Crystal record: C6H7NSe3 (P21/m)

C6H7NSe3 was built from C6H7NO3 (P21/m) by replacing O by Se.

Method
VASP relaxed the cell in HSE06+D3, with PBE PAW potentials (H, C, N, Se), a 520 eV cutoff, Gaussian smearing of 0.02 eV, 25% exact exchange screened at 0.2 1/Å, and energies, forces and stresses corrected to twice the k-points along each axis by r2SCAN's change. A copy was also relaxed with r2SCAN+D3(BJ) (our DFT code).

Computing times, on virtual CPUs of a shared AMD EPYC server
Method | k-points | One run
HSE06+D3 (VASP) | 3×3×2 | not given
r2SCAN+D3(BJ) (our DFT code) | 4×3×2 | 70 s on 1 CPU
r2SCAN (our DFT code) | 4×3×2 | 56 s on 1 CPU
HISS (our DFT code) | 3×3×2 | 69 s on 4 CPUs
One run is the wall time to compute the 34-atom cell from scratch, at fixed geometry with those k-points, plus any analysis of its bands, orbitals and charges, which differs between methods. Semilocal runs correct the energies, forces and stresses of HSE06+D3 (VASP) and HISS (our DFT code) for a coarse k-mesh, and a single run's time leaves them out.

An atom moved by 1.8 Å as the cell relaxed, so its bonds may not be those that it was built with. The formation energy's elemental references include diamond-cubic C. HSE06+D3 (VASP): In tests on layered crystals, this functional mostly had a layer's own lattice within 1%, but put the layers 2 to 3% too far apart. The HSE06+D3 k-mesh is coarse, which can put its gap about 0.05 eV off.

Structure
Monoclinic, P21/m (No. 11), with a = 6.737 Å, b = 7.157 Å, c = 9.604 Å, β = 92.9°
H 2e (0.047, 3/4, 0.393), 2e (0.860, 1/4, 0.202), 4f (0.021, 0.126, 0.321), 2e (0.248, 1/4, 0.075), 4f (0.478, 0.126, 0.072)
C 2e (0.766, 1/4, 0.410), 2e (0.195, 3/4, 0.443), 2e (0.362, 3/4, 0.368), 2e (0.926, 1/4, 0.308), 2e (0.377, 3/4, 0.218), 2e (0.397, 1/4, 0.036)
N 2e (0.580, 1/4, 0.363)
Se 2e (0.418, 1/4, 0.505), 2e (0.163, 3/4, 0.099), 2e (0.361, 1/4, 0.836)

Stability
At 0 K, rVV10 in our DFT code finds a vibration that is very soft or unstable. In r2SCAN+D3(BJ) it is unstable against its elements.

Properties
Band gap (eV): HSE06+D3 gives 1.76, r2SCAN+D3(BJ) gives 0.92
Formation energy (eV/atom): r2SCAN+D3(BJ) gives 0.075
Volume per atom (Å³): HSE06+D3 gives 13.60, r2SCAN+D3(BJ) gives 12.92
Harmonic-mean electron mass (m_e): HSE06+D3 gives 1.533, r2SCAN+D3(BJ) gives 1.595

In HSE06+D3 the gap is nearly direct; the valence edge is mainly Se p; the conduction edge is mainly C p and Se p.